Orthorhombic SrSnO2 from first principles

The starting structure is a calculated one from the Alexandria database (agm005703300).

How was it computed?
The geometry is from HSE06 (VASP, 520 eV cutoff) under symmetry constraints. Values from r2SCAN (VASP), the machine-learned potential MACE-MPA-0 and r2SCAN+D3(BJ) (VASP) follow a separate relaxation.

Computing times, on virtual CPUs of a shared AMD EPYC server
Method | k-points | One run
HSE06 (VASP) | 4×3×2 | 5.3 min on 12 CPUs
r2SCAN (VASP) | 7×5×4 | 4.2 min on 1 CPU
r2SCAN+D3(BJ) (VASP) | 7×5×4 | 3.8 min on 2 CPUs
MS0 (VASP) | 7×5×4 | 6 min on 1 CPU
r2SCAN0 (VASP) | 4×3×2 | 2.1 min on 16 CPUs
MACE-MPA-0 | n/a | under 1 s on 1 CPU
One run is the wall time to compute the 8-atom cell from scratch, at fixed geometry with those k-points, plus any analysis of its bands, orbitals and charges, which differs between methods. Semilocal runs correct the energies, forces and stresses of HSE06 (VASP) for a coarse k-mesh, and a single run's time leaves them out.

The HSE06 k-mesh is coarse, which can put its gap about 0.05 eV off.

Where are the atoms?
The crystal is orthorhombic (Pmmn). Its primitive cell in fractional coordinates:
a, b, c = 3.748, 6.112, 7.534 Å; α, β, γ = 90°, 90°, 90°
O 0 0.7642 0.8239
O 0.5 0.7358 0.1761
O 0 0.2358 0.8239
O 0.5 0.2642 0.1761
Sr 0 0 0.1102
Sr 0.5 0.5 0.8898
Sn 0 0 0.6467
Sn 0.5 0.5 0.3533

Sr has 6 O at 2.52 to 2.59 Å.

What does the calculation predict?
Property | Method and value
Band gap (eV) | HSE06 gives 1.83, r2SCAN gives 1.36, r2SCAN+D3(BJ) gives 1.35
Formation energy (eV/atom) | HSE06 gives −2.015, r2SCAN gives −2.177, MACE-MPA-0 gives −2.135, r2SCAN+D3(BJ) gives −2.212
Volume per atom (Å³) | HSE06 gives 21.57, r2SCAN gives 21.16, MACE-MPA-0 gives 21.97, r2SCAN+D3(BJ) gives 20.60
Harmonic-mean hole mass (m_e) | r2SCAN gives 1.62

In HSE06 the gap is indirect. r2SCAN0 typically makes a semiconductor's gap 0.7 eV too wide. The hybrid r2SCAN0 in the program VASP disagrees on the band gap, giving 2.75 eV.

What is known of its stability?
At 0 K, PBEsol in the program VASP finds almost no stiffness against one strain.